Relaxed structures: SnS2

In SnS2, one Sn atom in 9 was replaced by Mn, Cd or Au. All runs used one cell of 27 atoms, in which the atoms and the lattice relaxed.

SnS2 (P-3m1), relaxed in r2SCAN+rVV10:
{"group": "P-3m1", "cell": {"a": 3.661, "c": 5.966}, "sites": [["S", "2d", "1/3", "2/3", 0.2455], ["Sn", "1a", 0, 0, 0]]}

Mn substituting for Sn in SnS2 (P-3m1), 1 in 9, spin-polarized, relaxed in r2SCAN+rVV10:
{"group": "R-3m", "cell": {"a": 10.894, "c": 17.863}, "sites": [["Mn", "3a", 0, 0, 0], ["S", "18h", 0.1037, 0.2073, 0.9219], ["S", "18h", 0.1103, 0.5551, 0.9171], ["S", "18h", 0.1108, 0.2217, 0.5849], ["Sn", "6c", 0, 0, 0.3318], ["Sn", "18f", 0, 0.3314, 0]]}

Mn substituting for Sn in SnS2 (P-3m1), 1 in 9, spin-polarized, relaxed in rVV10:
{"group": "R-3m", "cell": {"a": 11.122, "c": 17.469}, "sites": [["Mn", "3a", 0, 0, 0], ["S", "18h", 0.1022, 0.2045, 0.9195], ["S", "18h", 0.1099, 0.555, 0.9136], ["S", "18h", 0.1107, 0.2213, 0.5817], ["Sn", "6c", 0, 0, 0.3309], ["Sn", "18f", 0, 0.331, 0]]}

Cd substituting for Sn in SnS2 (P-3m1), 1 in 9, relaxed in r2SCAN+rVV10:
{"group": "R-3m", "cell": {"a": 11.035, "c": 17.222}, "sites": [["Cd", "3a", 0, 0, 0], ["S", "18h", 0.1043, 0.5521, 0.5811], ["S", "18h", 0.111, 0.2219, 0.5819], ["S", "18h", 0.111, 0.222, 0.2491], ["Sn", "6c", 0, 0, 0.334], ["Sn", "18f", 0, 0.3335, 0]]}

Cd substituting for Sn in SnS2 (P-3m1), 1 in 9, relaxed in rVV10:
{"group": "R-3m", "cell": {"a": 11.308, "c": 16.823}, "sites": [["Cd", "3a", 0, 0, 0], ["S", "18h", 0.1044, 0.5522, 0.5777], ["S", "18h", 0.1109, 0.2218, 0.5788], ["S", "18h", 0.1111, 0.5555, 0.9125], ["Sn", "6c", 0, 0, 0.3337], ["Sn", "18f", 0, 0.3334, 0]]}

Au substituting for Sn in SnS2 (P-3m1), 1 in 9, spin-polarized, relaxed in r2SCAN+rVV10:
{"group": "C2/m", "cell": {"a": 13.373, "b": 10.911, "c": 8.634, "beta": 103.99}, "sites": [["Au", "2c", 0, 0, 0.5], ["S", "4i", 0.0236, 0, 0.8267], ["S", "4i", 0.1384, 0.5, 0.5268], ["S", "4i", 0.1999, 0.5, 0.1366], ["S", "8j", 0.0252, 0.3357, 0.8064], ["S", "8j", 0.1306, 0.1562, 0.5344], ["S", "8j", 0.1998, 0.1711, 0.1491], ["Sn", "4h", 0, 0.3328, 0.5], ["Sn", "4i", 0.1658, 0.5, 0.8328], ["Sn", "8j", 0.1601, 0.165, 0.8429]]}

Au substituting for Sn in SnS2 (P-3m1), 1 in 9, spin-polarized, relaxed in rVV10:
{"group": "C2/m", "cell": {"a": 13.213, "b": 11.154, "c": 8.666, "beta": 101.61}, "sites": [["Au", "2c", 0, 0, 0.5], ["S", "4i", 0.0185, 0, 0.8325], ["S", "4i", 0.1417, 0.5, 0.5234], ["S", "4i", 0.1979, 0.5, 0.1389], ["S", "8j", 0.0216, 0.3363, 0.8097], ["S", "8j", 0.1335, 0.156, 0.533], ["S", "8j", 0.1968, 0.1718, 0.1531], ["Sn", "4h", 0, 0.3326, 0.5], ["Sn", "4i", 0.1661, 0.5, 0.8322], ["Sn", "8j", 0.1589, 0.1651, 0.8444]]}
